Relaxed structures: ZrNbO4

One point defect at a time was put into ZrNbO4: O vacancy (next to 2 Nb); O vacancy (next to 2 Zr); Zr vacancy. The perfect cell has 24 atoms. Its lattice was held, and the atoms relaxed.

A neutral O vacancy (next to 2 Nb) in ZrNbO4 (P-4m2), 24-atom cell, relaxed in PBE (Quantum ESPRESSO):
23
Lattice="0 7.1882 0 -7.1882 0 0 3.5941 3.5941 5.1774" pbc="T T T"
Zr -7.068 3.594 0.092
Zr -3.714 3.594 0.092
O -3.686 1.747 1.056
O 0.092 1.747 1.056
O -3.686 5.441 1.056
O 0.092 5.441 1.056
O -5.391 3.594 1.459
O -1.797 3.594 1.659
O -1.797 7.188 1.658
Nb -5.391 5.818 2.437
Nb -5.391 8.558 2.437
Nb -1.797 5.407 2.663
Nb -1.797 8.969 2.663
O -3.529 5.422 3.57
O -0.065 5.422 3.57
O -3.529 8.954 3.57
O -0.065 8.954 3.57
O -1.797 7.188 4.082
O 1.797 7.188 4.132
O -1.797 3.594 4.158
O 1.797 3.594 4.216
Zr 0.042 3.594 5.132
Zr 3.552 3.594 5.132

A neutral O vacancy (next to 2 Zr) in ZrNbO4 (P-4m2), 24-atom cell, relaxed in PBE (Quantum ESPRESSO):
23
Lattice="0 7.1882 0 -7.1882 0 0 3.5941 3.5941 5.1774" pbc="T T T"
Zr -3.594 7.188 0.03
Zr 0 7.188 0.03
O -3.635 1.784 1.032
O 0.041 1.784 1.032
O -3.635 5.404 1.032
O 0.041 5.404 1.032
O -1.797 3.594 1.551
O -1.797 7.188 1.605
O -5.391 3.594 1.745
O -5.391 7.188 1.763
Nb -1.797 5.423 2.557
Nb 1.797 5.382 2.617
Nb -1.797 8.954 2.557
Nb 1.797 8.994 2.617
O -3.586 5.479 3.55
O -0.008 5.479 3.55
O -3.586 8.898 3.55
O -0.008 8.898 3.55
O -1.797 3.594 4.142
O -1.797 7.188 4.135
O 1.797 3.594 4.19
Zr 0.138 7.188 5.061
Zr 3.456 7.188 5.061

A neutral Zr vacancy in ZrNbO4 (P-4m2), 24-atom cell, relaxed in PBE (Quantum ESPRESSO):
{"group": "I-4m2", "cell": {"a": 7.188, "c": 10.355}, "sites": [["Nb", "8h", 0.2459, 0.2541, 0.75], ["O", "8i", 0, 0.214, 0.845], ["O", "8i", 0, 0.2551, 0.3287], ["O", "8i", 0, 0.2574, 0.0935], ["O", "8i", 0, 0.2839, 0.6243], ["Zr", "2a", 0, 0, 0], ["Zr", "4f", 0, 0.5, 0.5021]]}
